Pd4P (I41/a)

The starting structure is a calculated one from the Alexandria database (agm003298027).

How was it computed?
r2SCAN: meta-GGA DFT (our DFT code), gave the structure
HSE06: hybrid DFT (our DFT code), at the r2SCAN geometry
PBEsol: plane-wave DFT (our DFT code), relaxed for itself
MACE-MPA-0: machine-learned potential, relaxed for itself

Computing times, on virtual CPUs of a shared AMD EPYC server
Method | k-points | One run
r2SCAN (our DFT code) | 7×7×7 | 83 s on 1 CPU
r2SCAN (VASP) | 7×7×7 | not given
PBEsol (our DFT code) | 7×7×7 | 51 s on 1 CPU
v2-sregTM (VASP) | 7×7×7 | not given
r2SCAN+rVV10 (our DFT code) | 7×7×7 | 63 s on 1 CPU
HSE06 (our DFT code) | 7×7×7 | 2.1 min on 8 CPUs
MACE-MPA-0 | n/a | under 1 s on 1 CPU
One run is the wall time to compute the 10-atom cell from scratch, at fixed geometry with those k-points, plus any analysis of its bands, orbitals and charges, which differs between methods.

The formation energy's elemental references include orthorhombic P. HSE06 tends to make a metal's bands too wide and its moments too large, so a GGA is often nearer to measurement. The density of states is a broadened average over interpolated bands, and can be 20% or more from the value at the Fermi level itself.

Where are the atoms?
The crystal is tetragonal (I41/a). Its primitive cell in extended XYZ format, in Å:
10
Lattice="-5.144 0 0 0 5.144 0 2.572 -2.572 -5.5997" pbc="T T T"
P -2.572 0 -2.8
P 0 0 0
Pd -1.747 3.878 -0.876
Pd -0.825 1.266 -1.924
Pd -1.306 3.397 -3.676
Pd 1.306 -0.825 -4.723
Pd -3.397 1.266 -0.876
Pd 0.825 3.878 -1.924
Pd 1.306 1.747 -3.676
Pd -1.306 0.825 -4.723

What does the calculation predict?
Formation energy (eV/atom): r2SCAN gives −0.419, PBEsol gives −0.431, MACE-MPA-0 gives −0.390
Volume per atom (Å³): r2SCAN gives 14.82, PBEsol gives 14.45, MACE-MPA-0 gives 15.22
Bulk modulus (GPa): PBEsol gives 185, MACE-MPA-0 gives 144
Density of states at E_F (states/eV per atom): r2SCAN gives 0.39, HSE06 gives 0.31, PBEsol gives 0.41
Shear modulus (GPa): PBEsol gives 45, MACE-MPA-0 gives 36
Debye temperature from elasticity (K): PBEsol gives 287, MACE-MPA-0 gives 256
Highest phonon at Γ (cm⁻¹): PBEsol gives 352, MACE-MPA-0 gives 313

It has no band gap in r2SCAN. It has none in HSE06 either.

What is known of its stability?
At 0 K, PBEsol finds no imaginary vibration at the zone centre.